Relaxed structures from a DFT study of Ir on Al's site in AlN (P63mc)

They can include metastable forms and reference structures, such as a clean host or a free molecule. Learned potentials proposed many of the starting structures, and made any amorphous part.

A periodic cell (Al31IrN32, charge -3, atomic moments summing to 0.8 μB), relaxed in r2SCAN:
64
Lattice="7.7677 2.6908 -4.9791 -1.5535 8.0724 -4.9791 7.7677 2.6908 4.9791" pbc="T T T"
N 4.642 9.848 -8.045
N 7.764 9.829 -8.032
Al 6.201 8.948 -7.429
Al 3.084 8.983 -7.428
N 7.741 6.966 -5.7
N 4.61 6.324 -5.557
N 10.889 11.662 -5.555
N 3.064 8.991 -5.536
N 9.389 9.032 -5.542
N 6.133 9.069 -5.545
Ir 7.79 4.979 -5.306
Al 4.724 4.506 -4.984
Al 3.062 7.2 -4.959
Al 7.771 9.847 -4.967
Al 10.895 9.9 -4.951
Al 12.438 12.556 -4.962
Al 6.15 7.243 -4.935
Al 9.35 7.211 -4.935
Al 4.598 9.911 -4.946
N 1.563 4.474 -3.097
N 4.653 4.5 -3.082
N 10.867 4.495 -3.068
N 3.09 7.182 -3.06
N 12.418 7.2 -3.061
N 4.642 9.874 -3.062
N 7.755 9.855 -3.076
N 10.865 9.886 -3.051
N 13.956 9.859 -3.095
N 6.176 7.208 -3.045
N 9.348 7.209 -3.042
N 7.765 4.437 -2.644
Al 7.766 6.255 -2.564
Al 3.098 3.601 -2.485
Al 6.191 3.574 -2.478
Al 9.332 3.561 -2.469
Al 4.651 6.282 -2.474
Al 10.881 6.285 -2.458
Al 3.1 8.986 -2.472
Al 6.2 8.992 -2.47
Al 9.306 8.989 -2.46
Al 12.426 8.985 -2.468
Al 1.544 6.243 -2.448
N 1.651 0.746 -0.639
N 9.407 3.547 -0.577
N 3.127 3.627 -0.59
N 6.118 3.576 -0.584
N 13.878 6.165 -0.632
N 4.659 6.29 -0.578
N 7.768 6.342 -0.617
N 10.882 6.282 -0.572
N 6.205 8.954 -0.575
N 9.32 8.951 -0.569
Al 7.767 4.471 -0.244
Al 2.994 1.823 0.002
Al 4.653 4.504 0.025
Al 10.891 4.487 0.021
Al 6.227 7.169 0.005
Al 9.318 7.163 0.003
Al 7.755 9.835 0.023
N 7.757 4.442 1.661
N 10.872 4.501 1.915
Al 6.264 3.638 2.501
Al 9.255 3.627 2.491
Al 7.765 6.203 2.525

A periodic cell (Al31IrN32, charge +3, net moment 1 μB), relaxed in HSE06:
64
Lattice="7.7677 2.6908 -4.9791 -1.5535 8.0724 -4.9791 7.7677 2.6908 4.9791" pbc="T T T"
N 4.667 9.868 -8.039
N 7.774 9.863 -8.045
Al 3.103 8.96 -7.461
Al 6.222 8.971 -7.453
N 4.669 6.28 -5.566
N 7.803 6.309 -5.56
N 3.109 8.969 -5.564
N 6.224 8.972 -5.562
N 9.323 8.974 -5.566
N 10.876 11.664 -5.566
Ir 7.729 4.509 -5.118
Al 3.102 7.184 -4.966
Al 4.668 9.864 -4.985
Al 7.774 9.864 -4.976
Al 10.878 9.869 -4.968
Al 4.569 4.536 -4.935
Al 6.132 7.236 -4.936
Al 9.424 7.238 -4.924
Al 12.43 12.442 -4.924
N 7.781 4.484 -3.177
N 1.561 4.49 -3.079
N 4.661 4.488 -3.07
N 10.885 4.489 -3.064
N 3.116 7.176 -3.075
N 6.216 7.182 -3.071
N 9.328 7.178 -3.059
N 12.425 7.179 -3.074
N 4.665 9.865 -3.078
N 7.772 9.866 -3.076
N 10.879 9.869 -3.074
N 13.982 9.876 -3.076
Al 3.103 3.582 -2.482
Al 6.159 3.562 -2.465
Al 9.382 3.557 -2.474
Al 1.574 6.281 -2.484
Al 4.657 6.287 -2.47
Al 7.766 6.346 -2.466
Al 10.881 6.279 -2.473
Al 3.12 8.958 -2.483
Al 6.222 8.983 -2.483
Al 9.333 8.985 -2.482
Al 12.426 8.976 -2.493
N 1.56 0.903 -0.604
N 3.119 3.588 -0.581
N 6.23 3.595 -0.585
N 9.321 3.593 -0.588
N 13.974 6.243 -0.574
N 4.661 6.284 -0.581
N 7.773 6.269 -0.586
N 10.881 6.277 -0.582
N 6.225 8.967 -0.582
N 9.327 8.976 -0.585
Al 3.187 1.833 0.048
Al 4.67 4.504 -0.002
Al 7.779 4.484 0.002
Al 10.884 4.488 0.003
Al 6.207 7.166 -0.002
Al 9.331 7.179 -0.006
Al 7.779 9.785 0.047
N 10.882 4.489 1.904
N 7.765 4.491 1.963
Al 6.186 3.573 2.376
Al 9.351 3.575 2.403
Al 7.771 6.318 2.38

A periodic cell (Al31IrN32, charge +2), relaxed in HSE06:
64
Lattice="7.7677 2.6908 -4.9791 -1.5535 8.0724 -4.9791 7.7677 2.6908 4.9791" pbc="T T T"
N 4.665 9.868 -8.041
N 7.773 9.865 -8.041
Al 3.109 8.965 -7.462
Al 6.218 8.97 -7.457
N 4.671 6.278 -5.562
N 7.774 6.347 -5.582
N 3.115 8.968 -5.565
N 6.222 8.972 -5.564
N 9.324 8.976 -5.566
N 10.875 11.663 -5.566
Ir 7.769 4.489 -5.159
Al 3.109 7.18 -4.97
Al 4.669 9.867 -4.984
Al 7.772 9.865 -4.98
Al 10.879 9.869 -4.968
Al 4.596 4.519 -4.934
Al 6.157 7.222 -4.934
Al 9.388 7.225 -4.934
Al 12.424 12.482 -4.934
N 1.564 4.493 -3.084
N 4.66 4.49 -3.061
N 7.771 4.488 -3.142
N 10.883 4.489 -3.063
N 3.113 7.178 -3.076
N 6.214 7.181 -3.061
N 9.327 7.179 -3.062
N 12.423 7.182 -3.083
N 4.664 9.861 -3.084
N 7.772 9.862 -3.08
N 10.877 9.87 -3.072
N 13.979 9.875 -3.083
Al 3.106 3.587 -2.482
Al 6.19 3.576 -2.481
Al 9.354 3.574 -2.48
Al 1.571 6.282 -2.484
Al 4.657 6.286 -2.472
Al 7.77 6.313 -2.48
Al 10.88 6.283 -2.477
Al 3.117 8.96 -2.484
Al 6.219 8.979 -2.482
Al 9.331 8.977 -2.483
Al 12.429 8.975 -2.49
N 1.612 0.868 -0.601
N 3.11 3.588 -0.581
N 6.229 3.596 -0.584
N 9.315 3.596 -0.583
N 13.93 6.246 -0.603
N 4.66 6.284 -0.581
N 7.772 6.269 -0.583
N 10.881 6.278 -0.585
N 6.22 8.975 -0.581
N 9.33 8.971 -0.586
Al 3.183 1.826 0.044
Al 4.666 4.5 -0.005
Al 7.773 4.487 0.019
Al 10.882 4.489 -0.001
Al 6.208 7.171 -0.005
Al 9.33 7.176 -0.005
Al 7.782 9.793 0.044
N 10.886 4.491 1.898
N 7.77 4.489 1.992
Al 6.179 3.568 2.42
Al 9.363 3.569 2.422
Al 7.772 6.326 2.421

A periodic cell (Al31IrN32, charge +1, net moment 1 μB), relaxed in HSE06:
64
Lattice="7.7677 2.6908 -4.9791 -1.5535 8.0724 -4.9791 7.7677 2.6908 4.9791" pbc="T T T"
N 4.661 9.874 -8.046
N 7.771 9.856 -8.034
Al 3.113 8.97 -7.459
Al 6.208 8.972 -7.456
N 4.646 6.286 -5.563
N 7.714 6.389 -5.58
N 3.136 8.972 -5.562
N 6.21 8.981 -5.561
N 9.322 8.97 -5.562
N 10.873 11.658 -5.562
Ir 7.827 4.449 -5.168
Al 3.097 7.181 -4.972
Al 4.67 9.877 -4.975
Al 7.766 9.859 -4.979
Al 10.87 9.868 -4.964
Al 4.596 4.52 -4.941
Al 0.027 7.103 -4.936
Al 6.151 7.213 -4.941
Al 9.34 7.198 -4.949
Al 12.417 12.528 -4.949
N 1.549 4.483 -3.074
N 4.648 4.492 -3.055
N 7.782 4.476 -3.118
N 10.885 4.486 -3.054
N 3.102 7.178 -3.074
N 6.201 7.182 -3.055
N 9.314 7.17 -3.067
N 12.411 7.186 -3.088
N 4.659 9.87 -3.074
N 7.769 9.851 -3.083
N 10.866 9.871 -3.067
N 13.964 9.876 -3.088
Al -0.018 3.635 -2.514
Al 3.098 3.582 -2.478
Al 6.199 3.589 -2.489
Al 9.344 3.574 -2.48
Al 1.563 6.275 -2.478
Al 4.648 6.285 -2.472
Al 7.759 6.29 -2.49
Al 10.869 6.282 -2.476
Al 3.115 8.962 -2.478
Al 6.214 8.979 -2.478
Al 9.323 8.963 -2.48
Al 12.417 8.975 -2.485
N 1.728 0.796 -0.602
N 3.096 3.58 -0.578
N 6.221 3.603 -0.579
N 9.313 3.592 -0.574
N 4.649 6.285 -0.582
N 7.757 6.264 -0.579
N 10.861 6.275 -0.582
N 13.858 6.269 -0.601
N 9.333 8.941 -0.583
N 6.215 8.982 -0.578
Al 3.183 1.806 0.043
Al 4.651 4.497 -0.005
Al 7.768 4.483 0.036
Al 10.879 4.488 0
Al 6.198 7.176 -0.005
Al 9.316 7.161 0.004
N 10.888 4.49 1.896
N 7.775 4.48 2.022
Al 6.164 3.579 2.465
Al 9.381 3.553 2.461

A periodic cell (Al31IrN32, net moment 2 μB), relaxed in HSE06:
64
Lattice="7.7677 2.6908 -4.9791 -1.5535 8.0724 -4.9791 7.7677 2.6908 4.9791" pbc="T T T"
N 4.658 9.866 -8.044
N 7.77 9.857 -8.037
Al 3.11 8.97 -7.455
Al 6.209 8.973 -7.455
N 4.657 6.28 -5.561
N 7.76 6.494 -5.594
N 3.136 8.973 -5.561
N 6.204 8.996 -5.564
N 9.338 8.987 -5.562
N 10.867 11.635 -5.562
Ir 7.775 4.482 -5.125
Al 4.613 4.493 -4.955
Al 0.015 7.132 -4.952
Al 3.101 7.178 -4.978
Al 6.181 7.212 -4.955
Al 9.344 7.205 -4.956
Al 4.666 9.877 -4.976
Al 7.771 9.86 -4.983
Al 10.875 9.865 -4.963
Al 12.414 12.522 -4.957
N 1.558 4.488 -3.082
N 4.65 4.489 -3.061
N 7.768 4.484 -3.068
N 10.883 4.486 -3.058
N 3.106 7.175 -3.08
N 6.205 7.182 -3.061
N 9.32 7.177 -3.065
N 12.413 7.183 -3.087
N 4.659 9.86 -3.083
N 7.769 9.853 -3.088
N 10.871 9.868 -3.063
N 13.967 9.875 -3.087
Al -0.006 3.644 -2.486
Al 3.1 3.583 -2.482
Al 6.202 3.586 -2.49
Al 9.331 3.581 -2.485
Al 1.564 6.278 -2.478
Al 4.654 6.281 -2.481
Al 7.763 6.289 -2.49
Al 10.869 6.28 -2.477
Al 3.113 8.96 -2.478
Al 6.214 8.977 -2.481
Al 9.322 8.966 -2.476
Al 12.425 8.971 -2.481
N 1.745 0.785 -0.615
N 3.109 3.587 -0.583
N 6.219 3.602 -0.576
N 9.312 3.592 -0.573
N 13.792 6.176 -0.616
N 4.655 6.28 -0.585
N 7.758 6.266 -0.575
N 10.847 6.272 -0.585
N 9.332 8.941 -0.582
N 6.215 8.967 -0.583
Al 3.15 1.801 0.027
Al 4.656 4.493 -0.002
Al 7.767 4.485 0.043
Al 10.881 4.483 -0.004
Al 6.203 7.174 -0.002
Al 9.315 7.164 0.003
N 10.886 4.489 1.892
N 7.766 4.485 2.023
Al 6.163 3.564 2.494
Al 9.371 3.558 2.489

A periodic cell (Al31IrN32, charge -1, net moment 3 μB), relaxed in HSE06:
64
Lattice="7.7677 2.6908 -4.9791 -1.5535 8.0724 -4.9791 7.7677 2.6908 4.9791" pbc="T T T"
N 4.654 9.87 -8.052
N 7.775 9.861 -8.048
Al 3.104 8.972 -7.46
Al 6.211 8.976 -7.463
N 7.76 6.46 -5.651
N 4.652 6.282 -5.566
N 3.127 8.968 -5.564
N 6.205 8.991 -5.569
N 9.341 8.976 -5.565
N 10.878 11.639 -5.565
Al 0.006 7.17 -4.977
Al 3.101 7.178 -4.979
Al 6.208 7.186 -4.98
Al 9.316 7.175 -4.978
Al 7.776 9.85 -4.976
Al 4.659 9.865 -4.97
Al 10.876 9.865 -4.972
Al 12.426 12.561 -4.977
Ir 7.772 4.48 -4.843
N 1.565 4.49 -3.085
N 4.654 4.484 -3.073
N 10.883 4.48 -3.069
N 3.109 7.174 -3.079
N 6.212 7.181 -3.073
N 9.315 7.178 -3.073
N 12.405 7.189 -3.088
N 7.766 9.847 -3.09
N 4.661 9.853 -3.085
N 10.868 9.87 -3.072
N 13.957 9.878 -3.088
N 7.768 4.484 -2.743
Al 3.102 3.585 -2.487
Al 6.193 3.579 -2.45
Al 1.56 6.272 -2.481
Al 4.664 6.276 -2.492
Al 10.867 6.277 -2.484
Al 3.116 8.966 -2.481
Al 6.213 8.974 -2.487
Al 9.317 8.97 -2.481
Al 12.422 8.972 -2.484
Al 9.343 3.574 -2.447
Al 7.764 6.301 -2.45
N 1.715 0.803 -0.673
N 13.82 6.194 -0.672
N 3.104 3.587 -0.59
N 4.658 6.279 -0.593
N 10.85 6.275 -0.59
N 6.213 8.971 -0.59
N 9.332 8.951 -0.585
N 6.179 3.577 -0.549
N 9.354 3.568 -0.548
N 7.759 6.314 -0.549
Al 3.114 1.79 0.002
Al 4.644 4.49 0.006
Al 7.767 4.485 -0.049
Al 10.893 4.485 0.003
Al 6.201 7.187 0.006
Al 9.321 7.176 0.01
Al 12.415 7.174 -0.001
N 7.764 4.486 1.874
N 10.889 4.495 1.89
Al 6.203 3.588 2.461
Al 9.327 3.584 2.458
Al 7.762 6.287 2.461

A periodic cell (Al31IrN32, charge -2, net moment 2 μB), relaxed in HSE06:
64
Lattice="7.7677 2.6908 -4.9791 -1.5535 8.0724 -4.9791 7.7677 2.6908 4.9791" pbc="T T T"
N 4.648 9.835 -8.035
N 7.787 9.825 -8.032
Al 6.214 8.95 -7.449
Al 3.096 8.95 -7.443
N 7.759 6.382 -5.68
N 4.647 6.268 -5.553
N 6.207 8.955 -5.556
N 3.105 8.947 -5.548
N 9.348 8.933 -5.548
N 10.904 11.628 -5.548
Al 4.701 4.463 -4.977
Al 6.237 7.124 -4.977
Al 9.287 7.108 -4.97
Al -0.017 7.202 -4.971
Al 3.098 7.163 -4.962
Al 4.651 9.832 -4.96
Al 7.783 9.816 -4.965
Al 10.878 9.846 -4.963
Al 12.454 12.594 -4.97
Ir 7.767 4.466 -4.498
N 1.57 4.467 -3.081
N 4.643 4.464 -3.06
N 10.904 4.461 -3.054
N 3.111 7.155 -3.059
N 6.208 7.174 -3.06
N 9.327 7.175 -3.055
N 12.404 7.178 -3.082
N 4.669 9.834 -3.081
N 7.766 9.827 -3.082
N 10.867 9.853 -3.062
N 13.952 9.859 -3.082
Al 3.096 3.564 -2.475
N 7.775 4.463 -2.47
Al 1.565 6.238 -2.463
Al 4.669 6.256 -2.482
Al 10.876 6.261 -2.47
Al 3.132 8.953 -2.463
Al 6.214 8.964 -2.475
Al 9.316 8.962 -2.464
Al 12.422 8.955 -2.471
Al 6.176 3.546 -2.442
Al 9.371 3.541 -2.438
Al 7.769 6.306 -2.441
N 1.66 0.818 -0.699
N 13.872 6.208 -0.701
N 3.098 3.565 -0.579
N 4.663 6.259 -0.584
N 10.868 6.265 -0.577
N 6.213 8.961 -0.579
N 9.324 8.955 -0.569
N 6.144 3.533 -0.533
N 9.402 3.523 -0.53
N 7.764 6.339 -0.532
Al 7.772 4.464 -0.159
Al 3.061 1.767 0.008
Al 4.634 4.465 0.018
Al 10.911 4.469 0.014
Al 6.203 7.181 0.018
Al 9.33 7.174 0.019
N 7.766 4.468 1.804
N 10.893 4.479 1.897
Al 6.228 3.585 2.45
Al 9.304 3.58 2.45
Al 7.761 6.241 2.45

A periodic cell (Al31IrN32, charge -3, net moment 1 μB), relaxed in HSE06:
64
Lattice="7.7677 2.6908 -4.9791 -1.5535 8.0724 -4.9791 7.7677 2.6908 4.9791" pbc="T T T"
N 4.629 9.84 -8.046
N 7.783 9.838 -8.048
Al 6.206 8.97 -7.468
Al 3.071 8.971 -7.443
N 7.742 6.412 -5.744
N 4.628 6.284 -5.567
N 9.338 8.916 -5.553
N 6.189 8.964 -5.577
N 3.073 8.969 -5.547
N 10.895 11.609 -5.55
Al 6.232 7.124 -5
Al -0.042 7.243 -4.984
Al 3.077 7.187 -4.969
Al 4.628 9.838 -4.967
Al 7.778 9.823 -5.002
Al 10.859 9.837 -4.971
Al 12.431 12.599 -4.981
Al 9.264 7.045 -4.942
Ir 7.959 4.582 -4.492
N 1.557 4.482 -3.116
N 4.625 4.478 -3.079
N 3.106 7.163 -3.067
N 6.204 7.189 -3.084
N 12.403 7.205 -3.095
N 4.675 9.84 -3.092
N 7.76 9.842 -3.117
N 10.858 9.876 -3.068
N 13.938 9.88 -3.114
N 10.949 4.484 -3.027
N 9.349 7.228 -3.033
Al 6.138 3.543 -2.456
Al 3.078 3.579 -2.496
Al 9.345 3.595 -2.516
Al 1.553 6.243 -2.467
Al 4.669 6.266 -2.5
Al 7.789 6.282 -2.519
Al 10.883 6.285 -2.469
Al 3.146 8.96 -2.458
Al 6.218 8.975 -2.496
Al 9.307 8.996 -2.466
Al 12.413 8.976 -2.485
N 7.696 4.437 -2.447
N 1.67 0.825 -0.771
N 13.778 6.172 -0.71
N 9.395 3.531 -0.571
N 3.099 3.59 -0.607
N 4.654 6.269 -0.603
N 10.837 6.285 -0.585
N 7.749 6.356 -0.575
N 6.201 8.978 -0.599
N 9.303 8.985 -0.574
N 6.11 3.528 -0.539
Al 7.751 4.468 -0.239
Al 2.982 1.813 0.038
Al 4.623 4.476 0.007
Al 10.901 4.479 -0.025
Al 6.196 7.194 -0.015
Al 9.304 7.194 -0.014
Al 12.444 7.161 -0.012
N 7.745 4.478 1.762
N 10.884 4.5 1.858
Al 9.291 3.6 2.395
Al 7.749 6.252 2.402
Al 6.217 3.593 2.463

A periodic cell (Al31IrN32, charge -4), relaxed in HSE06:
64
Lattice="7.7677 2.6908 -4.9791 -1.5535 8.0724 -4.9791 7.7677 2.6908 4.9791" pbc="T T T"
N 4.628 9.835 -8.023
N 7.805 9.754 -7.96
Al 3.055 8.975 -7.425
Al 6.202 8.951 -7.445
N 7.717 6.489 -5.693
N 4.613 6.294 -5.556
N 6.156 8.982 -5.566
N 9.373 8.925 -5.538
N 3.061 8.979 -5.529
N 10.929 11.62 -5.539
Al 7.778 9.816 -5.054
Al 9.267 7.066 -4.955
Al 3.049 7.197 -4.963
Al 6.206 7.16 -4.992
Al 4.608 9.853 -4.963
Al 10.874 9.855 -4.952
Al 12.482 12.638 -4.956
Al -0.126 7.338 -4.909
Ir 8.131 4.273 -4.587
N 7.756 9.811 -3.178
N 1.569 4.455 -3.09
N 4.632 4.479 -3.084
N 3.113 7.16 -3.057
N 6.194 7.187 -3.084
N 12.394 7.207 -3.094
N 4.684 9.851 -3.088
N 13.926 9.863 -3.095
N 10.982 4.49 -2.979
N 9.324 7.203 -3.043
N 10.846 9.872 -3.049
Al 9.306 3.585 -2.6
Al 3.092 3.556 -2.496
Al 6.168 3.559 -2.477
N 7.673 4.526 -2.47
Al 4.67 6.262 -2.49
Al 7.76 6.313 -2.481
Al 10.875 6.281 -2.466
Al 6.225 8.982 -2.495
Al 12.401 8.974 -2.472
Al 1.577 6.215 -2.441
Al 3.164 8.962 -2.442
Al 9.28 8.995 -2.446
N 1.775 0.759 -0.95
N 13.768 6.2 -0.71
N 6.109 3.538 -0.551
N 9.385 3.54 -0.587
N 3.099 3.59 -0.606
N 4.659 6.269 -0.593
N 10.827 6.305 -0.588
N 7.749 6.377 -0.553
N 6.198 8.96 -0.605
N 9.28 8.988 -0.55
Al 7.747 4.485 -0.271
Al 10.913 4.484 -0.075
Al 4.621 4.472 0.007
Al 6.196 7.2 0.006
Al 9.297 7.21 0.014
Al 12.429 7.173 -0.012
Al 2.894 1.807 0.07
N 7.734 4.493 1.742
N 10.907 4.507 1.801
Al 9.303 3.588 2.273
Al 6.221 3.603 2.464
Al 7.748 6.25 2.461

A periodic cell (Al31IrN32, charge +4, net moment 2 μB), relaxed in HSE06:
64
Lattice="7.7677 2.6908 -4.9791 -1.5535 8.0724 -4.9791 7.7677 2.6908 4.9791" pbc="T T T"
N 4.661 9.865 -8.043
N 7.764 9.865 -8.047
Al 6.214 8.965 -7.447
N 4.657 6.279 -5.565
N 3.109 8.966 -5.563
N 6.22 8.967 -5.558
N 9.31 8.972 -5.565
N 10.866 11.668 -5.565
N 7.772 6.261 -5.546
Ir 7.766 4.485 -5.066
Al 3.095 7.182 -4.96
Al 4.667 9.859 -4.979
Al 7.766 9.855 -4.97
Al 10.869 9.869 -4.966
Al 4.552 4.547 -4.926
Al 6.105 7.238 -4.926
Al 9.427 7.245 -4.925
Al 12.42 12.429 -4.925
N 7.764 4.486 -3.193
N 1.554 4.487 -3.073
N 4.656 4.489 -3.066
N 10.874 4.488 -3.068
N 3.107 7.175 -3.07
N 6.208 7.176 -3.066
N 9.322 7.175 -3.064
N 12.42 7.176 -3.068
N 4.658 9.864 -3.073
N 7.765 9.863 -3.063
N 10.873 9.867 -3.074
N 13.977 9.872 -3.068
Al 3.095 3.584 -2.481
Al 1.571 6.277 -2.481
Al 4.646 6.286 -2.461
Al 10.878 6.28 -2.468
Al 3.117 8.954 -2.481
Al 6.21 8.98 -2.481
Al 9.332 8.986 -2.479
Al 12.418 8.975 -2.49
Al 10.865 11.641 -2.48
Al 6.118 3.536 -2.444
Al 9.415 3.533 -2.443
Al 7.764 6.387 -2.444
N 1.534 0.907 -0.568
N 3.111 3.591 -0.583
N 6.223 3.592 -0.579
N 9.315 3.591 -0.576
N 4.651 6.284 -0.576
N 7.768 6.267 -0.579
N 10.879 6.273 -0.579
N 13.998 6.283 -0.566
N 6.212 8.963 -0.583
N 9.325 8.969 -0.584
Al 4.663 4.509 0.003
Al 7.769 4.483 0.002
Al 10.883 4.491 0.009
Al 6.194 7.16 0.003
Al 9.33 7.173 0
Al 3.221 1.854 0.052
Al 7.771 9.736 0.052
N 10.876 4.487 1.916
N 7.764 4.486 1.953
Al 6.186 3.575 2.357
Al 9.343 3.574 2.354
Al 7.765 6.308 2.357

A periodic cell (Al31IrN32, charge +4, net moment 2 μB), relaxed in DD-RSH-CAM:
64
Lattice="7.7677 2.6908 -4.9791 -1.5535 8.0724 -4.9791 7.7677 2.6908 4.9791" pbc="T T T"
N 4.66 9.862 -8.043
N 7.765 9.862 -8.047
Al 6.214 8.963 -7.446
N 4.654 6.282 -5.563
N 3.107 8.967 -5.562
N 6.22 8.966 -5.558
N 9.311 8.97 -5.564
N 10.869 11.668 -5.564
N 7.771 6.25 -5.543
Ir 7.766 4.485 -5.047
Al 3.091 7.184 -4.958
Al 4.666 9.859 -4.979
Al 7.766 9.854 -4.971
Al 10.87 9.868 -4.965
Al 4.548 4.551 -4.924
Al 6.099 7.239 -4.924
Al 9.432 7.246 -4.923
Al 12.422 12.425 -4.922
N 7.764 4.486 -3.188
N 1.551 4.485 -3.073
N 4.653 4.488 -3.066
N 10.877 4.489 -3.068
N 3.107 7.175 -3.069
N 6.206 7.179 -3.066
N 9.324 7.178 -3.064
N 12.422 7.176 -3.069
N 4.658 9.867 -3.073
N 7.765 9.864 -3.064
N 10.874 9.866 -3.073
N 13.978 9.87 -3.069
Al 3.092 3.583 -2.48
Al 1.572 6.274 -2.48
Al 4.646 6.287 -2.46
Al 10.88 6.281 -2.467
Al 3.12 8.955 -2.48
Al 6.21 8.984 -2.481
Al 9.332 8.989 -2.479
Al 12.418 8.974 -2.489
Al 10.863 11.64 -2.479
Al 6.109 3.53 -2.445
Al 9.424 3.528 -2.443
Al 7.764 6.397 -2.444
N 1.524 0.913 -0.565
N 3.112 3.593 -0.582
N 6.222 3.591 -0.582
N 9.318 3.589 -0.58
N 4.651 6.283 -0.576
N 7.768 6.269 -0.582
N 10.88 6.274 -0.579
N 14.008 6.29 -0.564
N 6.212 8.961 -0.582
N 9.322 8.97 -0.583
Al 4.665 4.51 0.003
Al 7.771 4.482 -0.009
Al 10.885 4.491 0.009
Al 6.194 7.158 0.003
Al 9.33 7.173 0
Al 3.224 1.859 0.054
Al 7.769 9.731 0.054
N 7.764 4.486 1.94
N 10.875 4.486 1.915
Al 6.191 3.578 2.349
Al 9.339 3.576 2.346
Al 7.764 6.303 2.349

A periodic cell (Al31IrN32, charge +3, net moment 1 μB), relaxed in DD-RSH-CAM:
64
Lattice="7.7677 2.6908 -4.9791 -1.5535 8.0724 -4.9791 7.7677 2.6908 4.9791" pbc="T T T"
N 4.666 9.866 -8.04
N 7.774 9.863 -8.046
Al 6.222 8.97 -7.453
N 4.666 6.281 -5.565
N 7.804 6.298 -5.557
N 3.108 8.97 -5.564
N 6.224 8.971 -5.562
N 9.323 8.973 -5.566
N 10.877 11.665 -5.566
Ir 7.731 4.509 -5.101
Al 3.099 7.186 -4.965
Al 4.667 9.864 -4.985
Al 7.774 9.863 -4.976
Al 10.879 9.869 -4.968
Al 4.568 4.539 -4.935
Al 6.128 7.236 -4.936
Al 9.426 7.238 -4.923
Al 12.432 12.44 -4.924
N 7.781 4.484 -3.171
N 1.559 4.488 -3.078
N 4.659 4.488 -3.071
N 10.886 4.489 -3.066
N 3.115 7.176 -3.073
N 6.216 7.184 -3.072
N 9.329 7.179 -3.06
N 12.427 7.179 -3.074
N 4.665 9.868 -3.078
N 7.773 9.867 -3.075
N 10.88 9.868 -3.074
N 13.983 9.874 -3.075
Al 3.101 3.581 -2.482
Al 6.154 3.559 -2.465
Al 9.387 3.554 -2.474
Al 1.574 6.279 -2.483
Al 4.657 6.287 -2.469
Al 10.882 6.28 -2.473
Al 7.767 6.353 -2.466
Al 3.121 8.959 -2.483
Al 6.221 8.985 -2.482
Al 9.333 8.986 -2.482
Al 12.427 8.976 -2.493
Al 10.87 11.649 -2.482
N 1.552 0.906 -0.605
N 3.12 3.589 -0.581
N 6.228 3.594 -0.587
N 9.323 3.592 -0.59
N 13.985 6.248 -0.57
N 4.661 6.284 -0.582
N 7.774 6.271 -0.588
N 10.883 6.278 -0.583
N 6.224 8.965 -0.582
N 9.326 8.976 -0.585
Al 3.188 1.836 0.048
Al 4.67 4.505 -0.001
Al 7.779 4.484 -0.008
Al 10.885 4.489 0.003
Al 6.207 7.164 -0.001
Al 9.331 7.178 -0.005
Al 7.777 9.783 0.046
N 10.881 4.488 1.904
N 7.766 4.491 1.951
Al 6.191 3.577 2.372
Al 9.347 3.578 2.401
Al 7.77 6.312 2.377

A periodic cell (Al31IrN32, charge +2), relaxed in DD-RSH-CAM:
64
Lattice="7.7677 2.6908 -4.9791 -1.5535 8.0724 -4.9791 7.7677 2.6908 4.9791" pbc="T T T"
N 4.664 9.868 -8.043
N 7.772 9.865 -8.044
Al 3.109 8.964 -7.462
Al 6.217 8.97 -7.458
N 4.669 6.279 -5.562
N 7.774 6.338 -5.581
N 3.114 8.969 -5.566
N 6.222 8.972 -5.565
N 9.324 8.975 -5.566
N 10.875 11.663 -5.566
Ir 7.77 4.489 -5.136
Al 3.107 7.18 -4.969
Al 4.669 9.867 -4.983
Al 7.772 9.865 -4.979
Al 10.879 9.869 -4.969
Al 4.597 4.52 -4.936
Al 6.157 7.222 -4.936
Al 9.389 7.225 -4.936
Al 12.425 12.482 -4.936
N 1.562 4.492 -3.083
N 4.659 4.489 -3.063
N 7.771 4.489 -3.132
N 10.883 4.489 -3.065
N 3.113 7.178 -3.076
N 6.214 7.182 -3.063
N 9.327 7.179 -3.064
N 12.425 7.181 -3.082
N 4.663 9.863 -3.083
N 7.773 9.864 -3.08
N 10.878 9.87 -3.073
N 13.981 9.875 -3.082
Al 3.105 3.586 -2.483
Al 6.186 3.574 -2.479
Al 9.358 3.572 -2.478
Al 1.571 6.282 -2.484
Al 4.657 6.286 -2.472
Al 7.77 6.318 -2.479
Al 10.881 6.283 -2.478
Al 3.117 8.961 -2.484
Al 6.219 8.979 -2.483
Al 9.331 8.978 -2.484
Al 12.429 8.974 -2.49
N 1.605 0.872 -0.601
N 3.111 3.589 -0.581
N 6.228 3.595 -0.584
N 9.317 3.595 -0.584
N 4.66 6.284 -0.582
N 7.772 6.271 -0.584
N 10.881 6.279 -0.585
N 13.938 6.251 -0.602
N 6.22 8.973 -0.582
N 9.329 8.971 -0.587
Al 3.183 1.828 0.042
Al 4.667 4.5 -0.003
Al 7.773 4.487 0.014
Al 10.882 4.49 -0.001
Al 6.208 7.17 -0.003
Al 9.329 7.176 -0.004
Al 7.781 9.792 0.042
N 10.885 4.49 1.899
N 7.77 4.488 1.985
Al 6.183 3.571 2.42
Al 9.36 3.571 2.421
Al 7.772 6.322 2.42
